Relaxed structures: Ga7AlAs8

In Ga7AlAs8, one Ga atom in 21 (site 2 of 7) was replaced by Fe, Cd or Sn. All runs used one cell of 48 atoms, in which the atoms and the lattice relaxed.

Ga7AlAs8 (P3m1), relaxed in r2SCAN (VASP):
{"group": "P3m1", "cell": {"a": 3.996, "c": 26.352}, "sites": [["Al", "1a", 0, 0, 0.6247], ["As", "1a", 0, 0, 0.2185], ["As", "1a", 0, 0, 0.4685], ["As", "1a", 0, 0, 0.7183], ["As", "1a", 0, 0, 0.9685], ["As", "1b", "1/3", "2/3", 0.0935], ["As", "1b", "1/3", "2/3", 0.3435], ["As", "1b", "1/3", "2/3", 0.5935], ["As", "1b", "1/3", "2/3", 0.8435], ["Ga", "1a", 0, 0, 0.1251], ["Ga", "1a", 0, 0, 0.3751], ["Ga", "1a", 0, 0, 0.8751], ["Ga", "1b", "1/3", "2/3", 0], ["Ga", "1b", "1/3", "2/3", 0.25], ["Ga", "1b", "1/3", "2/3", 0.5001], ["Ga", "1b", "1/3", "2/3", 0.7501]]}

Ga7AlAs8 (P3m1), relaxed in PBEsol (GPAW):
{"group": "P3m1", "cell": {"a": 4.01, "c": 26.424}, "sites": [["Al", "1a", 0, 0, 0.6247], ["As", "1a", 0, 0, 0.2185], ["As", "1a", 0, 0, 0.4686], ["As", "1a", 0, 0, 0.7182], ["As", "1a", 0, 0, 0.9685], ["As", "1b", "1/3", "2/3", 0.0935], ["As", "1b", "1/3", "2/3", 0.3436], ["As", "1b", "1/3", "2/3", 0.5937], ["As", "1b", "1/3", "2/3", 0.8435], ["Ga", "1a", 0, 0, 0.125], ["Ga", "1a", 0, 0, 0.3751], ["Ga", "1a", 0, 0, 0.8749], ["Ga", "1b", "1/3", "2/3", 0.2501], ["Ga", "1b", "1/3", "2/3", 0.5002], ["Ga", "1b", "1/3", "2/3", 0.75], ["Ga", "1b", "1/3", "2/3", 0]]}

Fe substituting for Ga (site 2 of 7) in Ga7AlAs8 (P3m1), 1 in 21, spin-polarized, relaxed in r2SCAN (VASP):
{"group": "P31m", "cell": {"a": 6.92, "c": 26.339}, "sites": [["Al", "1a", 0, 0, 0.6247], ["Al", "2b", "1/3", "2/3", 0.6247], ["As", "1a", 0, 0, 0.2172], ["As", "1a", 0, 0, 0.4685], ["As", "1a", 0, 0, 0.7184], ["As", "1a", 0, 0, 0.9687], ["As", "2b", "1/3", "2/3", 0.2183], ["As", "2b", "1/3", "2/3", 0.4684], ["As", "2b", "1/3", "2/3", 0.7183], ["As", "2b", "1/3", "2/3", 0.9687], ["As", "3c", 0, 0.6667, 0.5935], ["As", "3c", 0, 0.6668, 0.8437], ["As", "3c", 0, 0.6668, 0.3434], ["As", "3c", 0, 0.6695, 0.0937], ["Fe", "1a", 0, 0, 0.1252], ["Ga", "1a", 0, 0, 0.375], ["Ga", "1a", 0, 0, 0.8754], ["Ga", "2b", "1/3", "2/3", 0.1247], ["Ga", "2b", "1/3", "2/3", 0.3749], ["Ga", "2b", "1/3", "2/3", 0.8751], ["Ga", "3c", 0, 0.6661, 0.0003], ["Ga", "3c", 0, 0.6666, 0.7502], ["Ga", "3c", 0, 0.6667, 0.5], ["Ga", "3c", 0, 0.6674, 0.2499]]}

Fe substituting for Ga (site 2 of 7) in Ga7AlAs8 (P3m1), 1 in 21, spin-polarized, relaxed in PBEsol (GPAW):
{"group": "P31m", "cell": {"a": 6.932, "c": 26.431}, "sites": [["Al", "1a", 0, 0, 0.6249], ["Al", "2b", "1/3", "2/3", 0.6248], ["As", "1a", 0, 0, 0.2154], ["As", "1a", 0, 0, 0.4686], ["As", "1a", 0, 0, 0.7183], ["As", "1a", 0, 0, 0.9684], ["As", "2b", "1/3", "2/3", 0.2179], ["As", "2b", "1/3", "2/3", 0.4685], ["As", "2b", "1/3", "2/3", 0.7182], ["As", "2b", "1/3", "2/3", 0.969], ["As", "3c", 0, 0.6665, 0.8436], ["As", "3c", 0, 0.6667, 0.5937], ["As", "3c", 0, 0.6669, 0.3433], ["As", "3c", 0, 0.6796, 0.0941], ["Fe", "1a", 0, 0, 0.1256], ["Ga", "1a", 0, 0, 0.3751], ["Ga", "1a", 0, 0, 0.8752], ["Ga", "2b", "1/3", "2/3", 0.1243], ["Ga", "2b", "1/3", "2/3", 0.3749], ["Ga", "2b", "1/3", "2/3", 0.8754], ["Ga", "3c", 0, 0.6664, 0.7502], ["Ga", "3c", 0, 0.6666, 0.5002], ["Ga", "3c", 0, 0.667, 0.0007], ["Ga", "3c", 0, 0.6688, 0.2497]]}

Cd substituting for Ga (site 2 of 7) in Ga7AlAs8 (P3m1), 1 in 21, relaxed in r2SCAN (VASP):
{"group": "P31m", "cell": {"a": 6.927, "c": 26.487}, "sites": [["Al", "1a", 0, 0, 0.6246], ["Al", "2b", "1/3", "2/3", 0.6247], ["As", "1a", 0, 0, 0.223], ["As", "1a", 0, 0, 0.4688], ["As", "1a", 0, 0, 0.7176], ["As", "1a", 0, 0, 0.969], ["As", "2b", "1/3", "2/3", 0.2188], ["As", "2b", "1/3", "2/3", 0.4696], ["As", "2b", "1/3", "2/3", 0.718], ["As", "2b", "1/3", "2/3", 0.9657], ["As", "3c", 0, 0.649, 0.0909], ["As", "3c", 0, 0.6642, 0.345], ["As", "3c", 0, 0.6667, 0.5938], ["As", "3c", 0, 0.6682, 0.8425], ["Cd", "1a", 0, 0, 0.1256], ["Ga", "1a", 0, 0, 0.3754], ["Ga", "1a", 0, 0, 0.8756], ["Ga", "2b", "1/3", "2/3", 0.1254], ["Ga", "2b", "1/3", "2/3", 0.3768], ["Ga", "2b", "1/3", "2/3", 0.8732], ["Ga", "3c", 0, 0.6613, 0.9991], ["Ga", "3c", 0, 0.6667, 0.2519], ["Ga", "3c", 0, 0.6674, 0.5007], ["Ga", "3c", 0, 0.6675, 0.7495]]}

Cd substituting for Ga (site 2 of 7) in Ga7AlAs8 (P3m1), 1 in 21, relaxed in PBEsol (GPAW):
{"group": "P31m", "cell": {"a": 6.95, "c": 26.559}, "sites": [["Al", "1a", 0, 0, 0.6247], ["Al", "2b", "1/3", "2/3", 0.6248], ["As", "1a", 0, 0, 0.2221], ["As", "1a", 0, 0, 0.4687], ["As", "1a", 0, 0, 0.7175], ["As", "1a", 0, 0, 0.969], ["As", "2b", "1/3", "2/3", 0.2186], ["As", "2b", "1/3", "2/3", 0.4698], ["As", "2b", "1/3", "2/3", 0.7179], ["As", "2b", "1/3", "2/3", 0.9658], ["As", "3c", 0, 0.653, 0.0912], ["As", "3c", 0, 0.6643, 0.3449], ["As", "3c", 0, 0.6668, 0.594], ["As", "3c", 0, 0.6683, 0.8424], ["Cd", "1a", 0, 0, 0.1256], ["Ga", "1a", 0, 0, 0.3752], ["Ga", "1a", 0, 0, 0.8756], ["Ga", "2b", "1/3", "2/3", 0.1252], ["Ga", "2b", "1/3", "2/3", 0.3769], ["Ga", "2b", "1/3", "2/3", 0.8732], ["Ga", "3c", 0, 0.6617, 0.9991], ["Ga", "3c", 0, 0.6668, 0.2517], ["Ga", "3c", 0, 0.6674, 0.7494], ["Ga", "3c", 0, 0.6675, 0.5009]]}

Sn substituting for Ga (site 2 of 7) in Ga7AlAs8 (P3m1), 1 in 21, relaxed in r2SCAN (VASP):
{"group": "P31m", "cell": {"a": 6.97, "c": 26.383}, "sites": [["Al", "1a", 0, 0, 0.6244], ["Al", "2b", "1/3", "2/3", 0.6246], ["As", "1a", 0, 0, 0.2244], ["As", "1a", 0, 0, 0.4692], ["As", "1a", 0, 0, 0.718], ["As", "1a", 0, 0, 0.9689], ["As", "2b", "1/3", "2/3", 0.2197], ["As", "2b", "1/3", "2/3", 0.4696], ["As", "2b", "1/3", "2/3", 0.7183], ["As", "2b", "1/3", "2/3", 0.9665], ["As", "3c", 0, 0.6423, 0.0909], ["As", "3c", 0, 0.6655, 0.3453], ["As", "3c", 0, 0.6666, 0.5939], ["As", "3c", 0, 0.6675, 0.843], ["Ga", "1a", 0, 0, 0.3757], ["Ga", "1a", 0, 0, 0.8744], ["Ga", "2b", "1/3", "2/3", 0.1264], ["Ga", "2b", "1/3", "2/3", 0.3764], ["Ga", "2b", "1/3", "2/3", 0.8729], ["Ga", "3c", 0, 0.6625, 0.2522], ["Ga", "3c", 0, 0.6629, 0.9971], ["Ga", "3c", 0, 0.6669, 0.5004], ["Ga", "3c", 0, 0.6673, 0.7494], ["Sn", "1a", 0, 0, 0.1238]]}

Sn substituting for Ga (site 2 of 7) in Ga7AlAs8 (P3m1), 1 in 21, relaxed in PBEsol (GPAW):
{"group": "P31m", "cell": {"a": 6.996, "c": 26.44}, "sites": [["Al", "1a", 0, 0, 0.6243], ["Al", "2b", "1/3", "2/3", 0.6245], ["As", "1a", 0, 0, 0.2243], ["As", "1a", 0, 0, 0.4695], ["As", "1a", 0, 0, 0.7178], ["As", "1a", 0, 0, 0.9685], ["As", "2b", "1/3", "2/3", 0.22], ["As", "2b", "1/3", "2/3", 0.4699], ["As", "2b", "1/3", "2/3", 0.7181], ["As", "2b", "1/3", "2/3", 0.9663], ["As", "3c", 0, 0.6452, 0.091], ["As", "3c", 0, 0.6657, 0.3455], ["As", "3c", 0, 0.6666, 0.5941], ["As", "3c", 0, 0.6676, 0.8427], ["Ga", "1a", 0, 0, 0.3759], ["Ga", "1a", 0, 0, 0.874], ["Ga", "2b", "1/3", "2/3", 0.1267], ["Ga", "2b", "1/3", "2/3", 0.3766], ["Ga", "2b", "1/3", "2/3", 0.8725], ["Ga", "3c", 0, 0.6624, 0.2523], ["Ga", "3c", 0, 0.6637, 0.9969], ["Ga", "3c", 0, 0.667, 0.5005], ["Ga", "3c", 0, 0.6672, 0.749], ["Sn", "1a", 0, 0, 0.1242]]}
